Relaxed structures: NaLiAu2Ge2

Biaxial strain was applied to NaLiAu2Ge2 in the (100) plane. Positive strain is tensile. Indices refer to the conventional cell of the ordered crystal (Imm2). The atoms and the rest of the lattice relaxed, so that the only stress is the imposed one.

NaLiAu2Ge2 (Imm2), +0.8% biaxial strain in the (100) plane, relaxed in r2SCAN (VASP):
{"group": "Imm2", "cell": {"a": 4.282, "b": 6.987, "c": 7.656}, "sites": [["Au", "4d", 0, 0.2214, 0.9989], ["Ge", "4d", 0, 0.3192, 0.6792], ["Li", "2a", 0, 0, 0.395], ["Na", "2b", 0, 0.5, 0.2909]]}

NaLiAu2Ge2 (Imm2), +0.8% biaxial strain in the (100) plane, relaxed in PBEsol (VASP):
{"group": "Imm2", "cell": {"a": 4.283, "b": 6.957, "c": 7.608}, "sites": [["Au", "4d", 0, 0.2138, 0.9996], ["Ge", "4d", 0, 0.3178, 0.68], ["Li", "2a", 0, 0, 0.3957], ["Na", "2b", 0, 0.5, 0.2871]]}

NaLiAu2Ge2 (Imm2), +1.6% biaxial strain in the (100) plane, relaxed in r2SCAN (VASP):
{"group": "Imm2", "cell": {"a": 4.242, "b": 7.042, "c": 7.717}, "sites": [["Au", "4d", 0, 0.2219, 0.9971], ["Ge", "4d", 0, 0.3207, 0.6797], ["Li", "2a", 0, 0, 0.3995], ["Na", "2b", 0, 0.5, 0.2891]]}

NaLiAu2Ge2 (Imm2), +1.6% biaxial strain in the (100) plane, relaxed in PBEsol (VASP):
{"group": "Imm2", "cell": {"a": 4.245, "b": 7.013, "c": 7.668}, "sites": [["Au", "4d", 0, 0.2139, 0.9984], ["Ge", "4d", 0, 0.319, 0.6811], ["Li", "2a", 0, 0, 0.3974], ["Na", "2b", 0, 0.5, 0.2857]]}

NaLiAu2Ge2 (Imm2), +2.4% biaxial strain in the (100) plane, relaxed in r2SCAN (VASP):
{"group": "Imm2", "cell": {"a": 4.205, "b": 7.098, "c": 7.778}, "sites": [["Au", "4d", 0, 0.2244, 0.9966], ["Ge", "4d", 0, 0.3216, 0.6807], ["Li", "2a", 0, 0, 0.3962], ["Na", "2b", 0, 0.5, 0.2913]]}

NaLiAu2Ge2 (Imm2), +2.4% biaxial strain in the (100) plane, relaxed in PBEsol (VASP):
{"group": "Imm2", "cell": {"a": 4.207, "b": 7.068, "c": 7.729}, "sites": [["Au", "4d", 0, 0.2142, 0.9973], ["Ge", "4d", 0, 0.3202, 0.6821], ["Li", "2a", 0, 0, 0.399], ["Na", "2b", 0, 0.5, 0.2844]]}

NaLiAu2Ge2 (Imm2), +2.4% biaxial strain in the (100) plane, other dimensions held, relaxed in r2SCAN (VASP):
{"group": "Imm2", "cell": {"a": 4.32, "b": 7.098, "c": 7.778}, "sites": [["Au", "4d", 0, 0.2211, 0.9979], ["Ge", "4d", 0, 0.3209, 0.6792], ["Li", "2a", 0, 0, 0.3978], ["Na", "2b", 0, 0.5, 0.2902]]}

NaLiAu2Ge2 (Imm2), +2.4% biaxial strain in the (100) plane, other dimensions held, relaxed in PBEsol (VASP):
{"group": "Imm2", "cell": {"a": 4.319, "b": 7.068, "c": 7.729}, "sites": [["Au", "4d", 0, 0.2123, 0.9991], ["Ge", "4d", 0, 0.3191, 0.6806], ["Li", "2a", 0, 0, 0.397], ["Na", "2b", 0, 0.5, 0.2856]]}
